Relaxed structures: Hg4Mg2SeTe5

In Hg4Mg2SeTe5, every Hg atom was replaced by Be or Cd. Each began in the structure of Hg4Mg2SeTe5, and the atoms and the lattice relaxed within its symmetry.

Hg4Mg2SeTe5 (Cm), relaxed in LDA (SIESTA):
{"group": "Cm", "cell": {"a": 14.925, "b": 4.562, "c": 12.723, "beta": 114.82}, "sites": [["Hg", "2a", 0.0009, 0, 0], ["Hg", "2a", 0.1573, 0.5, 0.3402], ["Hg", "2a", 0.3363, 0, 0.6647], ["Hg", "2a", 0.3363, 0, 0.1772], ["Mg", "2a", 0.0007, 0, 0.4833], ["Mg", "2a", 0.1711, 0.5, 0.8291], ["Se", "2a", 0.4963, 0, 0.3813], ["Te", "2a", 0.0045, 0.5, 0.8748], ["Te", "2a", 0.1626, 0, 0.7004], ["Te", "2a", 0.1639, 0, 0.2154], ["Te", "2a", 0.3328, 0.5, 0.0461], ["Te", "2a", 0.3372, 0.5, 0.5373]]}

Be4Mg2SeTe5 (Cm), relaxed in PBEsol (VASP):
{"group": "Cm", "cell": {"a": 13.642, "b": 4.082, "c": 11.758, "beta": 115.86}, "sites": [["Be", "2a", 0.0013, 0, 0.0111], ["Be", "2a", 0.1612, 0.5, 0.3283], ["Be", "2a", 0.3317, 0, 0.6658], ["Be", "2a", 0.3464, 0, 0.1803], ["Mg", "2a", 0.1661, 0.5, 0.8436], ["Mg", "2a", 0.4907, 0.5, 0.4709], ["Se", "2a", 0.0051, 0.5, 0.3504], ["Te", "2a", 0.1696, 0, 0.696], ["Te", "2a", 0.1744, 0, 0.2124], ["Te", "2a", 0.3214, 0.5, 0.5404], ["Te", "2a", 0.3486, 0.5, 0.0672], ["Te", "2a", 0.4836, 0, 0.8837]]}

Cd4Mg2SeTe5 (Cm), relaxed in r2SCAN (VASP):
{"group": "Cm", "cell": {"a": 15.111, "b": 4.566, "c": 12.855, "beta": 115.05}, "sites": [["Cd", "2a", 0.0002, 0, 0.0008], ["Cd", "2a", 0.1567, 0.5, 0.3385], ["Cd", "2a", 0.3352, 0, 0.6641], ["Cd", "2a", 0.3394, 0, 0.1796], ["Mg", "2a", 0.0003, 0, 0.4855], ["Mg", "2a", 0.169, 0.5, 0.8297], ["Se", "2a", 0.4984, 0, 0.3824], ["Te", "2a", 0.0039, 0.5, 0.8739], ["Te", "2a", 0.1631, 0, 0.7012], ["Te", "2a", 0.165, 0, 0.214], ["Te", "2a", 0.3319, 0.5, 0.0446], ["Te", "2a", 0.337, 0.5, 0.5358]]}

Cd4Mg2SeTe5 (Cm), relaxed in PBEsol (VASP):
{"group": "Cm", "cell": {"a": 14.982, "b": 4.54, "c": 12.753, "beta": 115.01}, "sites": [["Cd", "2a", 0.1608, 0.5, 0.8209], ["Cd", "2a", 0.1647, 0.5, 0.3358], ["Cd", "2a", 0.3429, 0, 0.662], ["Cd", "2a", 0.4996, 0.5, 0.9987], ["Mg", "2a", 0, 0, 0.5155], ["Mg", "2a", 0.3308, 0, 0.1697], ["Se", "2a", 0.0017, 0.5, 0.6193], ["Te", "2a", 0.1637, 0, 0.4637], ["Te", "2a", 0.1674, 0, 0.9541], ["Te", "2a", 0.3346, 0.5, 0.7859], ["Te", "2a", 0.3368, 0.5, 0.2992], ["Te", "2a", 0.4971, 0, 0.1254]]}

Cd4Mg2SeTe5 (Cm), relaxed in LDA (SIESTA):
{"group": "Cm", "cell": {"a": 14.888, "b": 4.516, "c": 12.678, "beta": 115.01}, "sites": [["Cd", "2a", 0.0005, 0, 0.0015], ["Cd", "2a", 0.1572, 0.5, 0.3371], ["Cd", "2a", 0.3349, 0, 0.6642], ["Cd", "2a", 0.3396, 0, 0.179], ["Mg", "2a", 0.1694, 0.5, 0.8308], ["Mg", "2a", 0.4997, 0.5, 0.4847], ["Se", "2a", 0.4986, 0, 0.3804], ["Te", "2a", 0.0025, 0.5, 0.8747], ["Te", "2a", 0.1631, 0, 0.701], ["Te", "2a", 0.1658, 0, 0.2138], ["Te", "2a", 0.333, 0.5, 0.0465], ["Te", "2a", 0.3358, 0.5, 0.5363]]}

Cd4Mg2SeTe5 (Cm), held on the lattice of Hg4Mg2SeTe5, relaxed in r2SCAN (VASP):
{"group": "Cm", "cell": {"a": 15.119, "b": 4.587, "c": 12.87, "beta": 114.95}, "sites": [["Cd", "2a", 0.0003, 0, 0.0007], ["Cd", "2a", 0.1569, 0.5, 0.3384], ["Cd", "2a", 0.3353, 0, 0.664], ["Cd", "2a", 0.3395, 0, 0.1794], ["Mg", "2a", 0.0004, 0, 0.4854], ["Mg", "2a", 0.169, 0.5, 0.8296], ["Se", "2a", 0.4983, 0, 0.3823], ["Te", "2a", 0.0037, 0.5, 0.8741], ["Te", "2a", 0.1631, 0, 0.7013], ["Te", "2a", 0.1649, 0, 0.2141], ["Te", "2a", 0.3318, 0.5, 0.0447], ["Te", "2a", 0.3369, 0.5, 0.5359]]}

Cd4Mg2SeTe5 (Cm), held on the lattice of Hg4Mg2SeTe5, relaxed in PBEsol (VASP):
{"group": "Cm", "cell": {"a": 14.995, "b": 4.566, "c": 12.773, "beta": 114.91}, "sites": [["Cd", "2a", 0.1607, 0.5, 0.821], ["Cd", "2a", 0.1646, 0.5, 0.3359], ["Cd", "2a", 0.3427, 0, 0.6622], ["Cd", "2a", 0.4994, 0.5, 0.9987], ["Mg", "2a", 0.3309, 0, 0.1698], ["Mg", "2a", 0.5, 0.5, 0.5157], ["Se", "2a", 0.0017, 0.5, 0.6193], ["Te", "2a", 0.1639, 0, 0.4635], ["Te", "2a", 0.1674, 0, 0.9539], ["Te", "2a", 0.3346, 0.5, 0.7857], ["Te", "2a", 0.3368, 0.5, 0.299], ["Te", "2a", 0.4973, 0, 0.1252]]}
